Relaxed structures: Ti3CrCN3

Films of Ti3CrCN3 with (010) faces were cut to different thicknesses. Each has the bulk's composition, and bare surfaces. Indices refer to the conventional cell of the ordered crystal (Cm). The in-plane lattice was held at the bulk's, and all atoms relaxed.

The (010) surface of Ti3CrCN3 (Cm), 4.5 Å film, spin-polarized, relaxed in PBEsol:
24
Lattice="5.1155 0 0 -1.7075 9.6226 0 0 0 15.9804" pbc="T T F"
C -0.616 8.558 6.39
N 2.539 3.623 6.511
N 0.83 6.01 6.525
N 4.279 1.198 6.566
Ti 0.889 2.415 6.614
Ti 4.195 4.812 6.629
Ti 2.441 7.126 6.612
Cr 0.807 9.563 6.828
Ti 5.086 0.05 7.99
N 1.689 1.226 7.99
Ti 3.41 2.373 7.99
C 0.006 3.644 7.99
Cr 1.697 4.806 7.99
N 3.377 6.007 7.99
Ti -0.003 7.194 7.99
N 1.728 8.368 7.99
Cr 0.807 9.563 9.152
N 4.279 1.198 9.414
Ti 0.889 2.415 9.367
Ti 4.195 4.812 9.351
Ti 2.441 7.126 9.368
N 2.539 3.623 9.469
N 0.83 6.01 9.456
C -0.616 8.558 9.59

The (010) surface of Ti3CrCN3 (Cm), 7.5 Å film, spin-polarized, relaxed in PBEsol:
40
Lattice="5.1155 0 0 -1.7075 9.6226 0 0 0 18.9609" pbc="T T F"
N 2.535 3.606 6.534
N 0.842 5.997 6.502
C -0.672 8.538 6.452
N 4.258 1.226 6.585
Ti 0.872 2.398 6.628
Ti 4.252 4.858 6.643
Ti 2.464 7.163 6.641
Cr 0.791 9.569 6.867
Ti 5.08 0.021 7.932
Ti 3.416 2.407 7.889
Cr 1.684 4.797 7.891
N 1.692 1.223 7.986
C 0.014 3.633 7.956
N 3.39 6.008 7.97
Ti 0.023 7.216 7.967
N 1.711 8.387 7.996
N 4.259 1.176 9.48
Ti 0.892 2.459 9.48
N 2.537 3.634 9.48
Ti 4.225 4.805 9.48
N 0.867 5.995 9.48
Ti 2.605 7.201 9.48
C -0.838 8.429 9.48
Cr 0.844 9.472 9.48
Ti 5.08 0.021 11.028
N 1.692 1.223 10.975
C 0.014 3.633 11.005
N 3.39 6.008 10.99
Ti 0.023 7.216 10.994
N 1.711 8.387 10.965
Ti 3.416 2.407 11.072
Cr 1.684 4.797 11.07
Cr 0.791 9.569 12.094
Ti 0.872 2.398 12.333
Ti 4.252 4.858 12.318
Ti 2.464 7.163 12.32
N 4.258 1.226 12.376
N 2.535 3.606 12.427
N 0.842 5.997 12.459
C -0.672 8.538 12.509
